Relaxed structures: InAlN2

One point defect at a time was put into InAlN2: Al-on-In antisite; In interstitial. The perfect cell has 32 atoms. Its lattice was held, and the atoms relaxed.

A neutral Al-on-In antisite in InAlN2 (Pmn21), 32-atom cell, relaxed in PBE (VASP):
32
Lattice="0 5.8991 5.3372 0 -5.8991 5.3372 6.6456 0 5.3372" pbc="T T T"
In 1.661 -0.57 2.687
Al 0.007 2.516 2.679
N 0.003 0.694 3.225
In 0.016 -5.333 5.3
Al 1.661 3.46 5.309
Al 1.661 -2.471 5.402
In 0.027 0.556 5.4
In 3.296 0.556 5.4
N 4.996 -0.672 5.841
N 3.331 -3.269 6.068
N 1.661 -0.692 6.07
N 0.018 2.653 6.063
N 3.304 2.653 6.063
Al 3.316 -3.383 8.017
In 4.974 -0.572 8.021
Al 1.661 -0.533 7.981
Al 0.035 2.445 8.013
Al 3.288 2.445 8.013
N 0.155 0.567 8.443
N 3.168 0.567 8.443
N 3.32 -5.205 8.562
N 5.01 -2.674 8.735
N 1.661 -2.43 8.668
N 4.959 3.225 8.735
N 1.661 3.258 8.783
In 3.307 0.566 10.637
Al 4.981 -2.492 10.681
Al 4.988 3.407 10.681
N 1.661 -0.657 11.221
N 4.972 -0.672 11.179
N 6.637 -3.269 11.406
In 4.994 -0.572 13.359
